Relaxed structures: Y2Pt9Ag

One point defect at a time was put into Y2Pt9Ag: Y vacancy; Pt-on-Y antisite; Pt vacancy (site 4 of 4). The perfect cell has 24 atoms. Its lattice was held, and the atoms relaxed.

Y2Pt9Ag (P4/mmm), relaxed in r2SCAN:
{"group": "P4/mmm", "cell": {"a": 4.055, "c": 12.186}, "sites": [["Ag", "1a", 0, 0, 0], ["Pt", "1c", 0.5, 0.5, 0], ["Pt", "2e", 0, 0.5, 0.5], ["Pt", "2h", 0.5, 0.5, 0.3302], ["Pt", "4i", 0, 0.5, 0.1599], ["Y", "2g", 0, 0, 0.3288]]}

A neutral Y vacancy in Y2Pt9Ag (P4/mmm), 24-atom cell, relaxed in r2SCAN:
{"group": "I4mm", "cell": {"a": 5.735, "c": 24.371}, "sites": [["Ag", "2a", 0, 0, 0.0003], ["Ag", "2a", 0, 0, 0.5054], ["Pt", "4b", 0, 0.5, 0.0023], ["Pt", "4b", 0, 0.5, 0.1651], ["Pt", "4b", 0, 0.5, 0.3329], ["Pt", "8c", 0.2378, 0.2378, 0.0848], ["Pt", "8c", 0.241, 0.241, 0.245], ["Pt", "8c", 0.2494, 0.2494, 0.9201], ["Y", "2a", 0, 0, 0.3351], ["Y", "2a", 0, 0, 0.6636], ["Y", "2a", 0, 0, 0.8303]]}

A neutral Y vacancy in Y2Pt9Ag (P4/mmm), 24-atom cell, relaxed in PBEsol:
{"group": "I4mm", "cell": {"a": 5.685, "c": 24.206}, "sites": [["Ag", "2a", 0, 0, 0.0004], ["Ag", "2a", 0, 0, 0.5049], ["Pt", "4b", 0, 0.5, 0.0022], ["Pt", "4b", 0, 0.5, 0.1651], ["Pt", "4b", 0, 0.5, 0.3331], ["Pt", "8c", 0.2388, 0.2388, 0.0847], ["Pt", "8c", 0.2417, 0.2417, 0.2453], ["Pt", "8c", 0.2493, 0.2493, 0.92], ["Y", "2a", 0, 0, 0.3348], ["Y", "2a", 0, 0, 0.664], ["Y", "2a", 0, 0, 0.8304]]}

A neutral Pt-on-Y antisite in Y2Pt9Ag (P4/mmm), 24-atom cell, relaxed in r2SCAN:
{"group": "I4mm", "cell": {"a": 5.735, "c": 24.371}, "sites": [["Ag", "2a", 0, 0, 0.5043], ["Ag", "2a", 0, 0, 0.9994], ["Pt", "2a", 0, 0, 0.1634], ["Pt", "4b", 0, 0.5, 0.0007], ["Pt", "4b", 0, 0.5, 0.1649], ["Pt", "4b", 0, 0.5, 0.3338], ["Pt", "8c", 0.2434, 0.2434, 0.0824], ["Pt", "8c", 0.2449, 0.2449, 0.2475], ["Pt", "8c", 0.2492, 0.2492, 0.4202], ["Y", "2a", 0, 0, 0.3356], ["Y", "2a", 0, 0, 0.6641], ["Y", "2a", 0, 0, 0.8341]]}

A neutral Pt-on-Y antisite in Y2Pt9Ag (P4/mmm), 24-atom cell, relaxed in PBEsol:
{"group": "I4mm", "cell": {"a": 5.685, "c": 24.206}, "sites": [["Ag", "2a", 0, 0, 0.5039], ["Ag", "2a", 0, 0, 0.9995], ["Pt", "2a", 0, 0, 0.1634], ["Pt", "4b", 0, 0.5, 0.0008], ["Pt", "4b", 0, 0.5, 0.1649], ["Pt", "4b", 0, 0.5, 0.3339], ["Pt", "8c", 0.2439, 0.2439, 0.0824], ["Pt", "8c", 0.2452, 0.2452, 0.2476], ["Pt", "8c", 0.2494, 0.2494, 0.4201], ["Y", "2a", 0, 0, 0.3354], ["Y", "2a", 0, 0, 0.6643], ["Y", "2a", 0, 0, 0.834]]}

A neutral Pt vacancy (site 4 of 4) in Y2Pt9Ag (P4/mmm), 24-atom cell, relaxed in r2SCAN:
23
Lattice="-4.0552 4.0552 0 -4.0552 -4.0552 0 4.0552 0 12.1856" pbc="T T T"
Pt -5.99 2.028 0.024
Pt -2.121 2.028 0.024
Ag -4.055 -3.917 0.088
Ag -4.055 -0.138 0.088
Pt -6.083 0 1.951
Pt -2.028 0 1.951
Pt -4.055 2.028 1.954
Y -4.055 -0.121 3.923
Y 0 0.121 3.923
Pt -1.926 -2.028 4.005
Pt -2.129 2.028 4.005
Pt -6.083 0 6.047
Pt -2.028 0 6.047
Pt -4.055 -2.028 6.072
Pt 0 -2.028 6.1
Pt -2.039 -2.028 8.159
Y -4.055 0.01 8.179
Y 0 -0.01 8.179
Pt -2.016 2.028 8.159
Pt 0 2.028 10.217
Pt 0 -2.028 10.251
Pt -2.028 0 10.275
Pt 2.028 0 10.275

A neutral Pt vacancy (site 4 of 4) in Y2Pt9Ag (P4/mmm), 24-atom cell, relaxed in PBEsol:
23
Lattice="-4.0199 4.0199 0 -4.0199 -4.0199 0 4.0199 0 12.1032" pbc="T T T"
Pt -5.951 2.01 0.023
Pt -2.089 2.01 0.023
Ag -4.02 -3.896 0.082
Ag -4.02 -0.124 0.082
Pt -6.03 0 1.938
Pt -2.01 0 1.938
Pt -4.02 2.01 1.945
Y -4.02 -0.122 3.9
Y 0 0.122 3.9
Pt -1.908 -2.01 3.983
Pt -2.112 2.01 3.983
Pt -4.02 -2.01 6.035
Pt -6.03 0 6.011
Pt -2.01 0 6.011
Pt 0 -2.01 6.057
Pt -2.018 -2.01 8.105
Y -4.02 0.007 8.118
Y 0 -0.007 8.118
Pt -2.002 2.01 8.105
Pt 0 -2.01 10.179
Pt -2.01 0 10.199
Pt 2.01 0 10.199
Pt 0 2.01 10.152
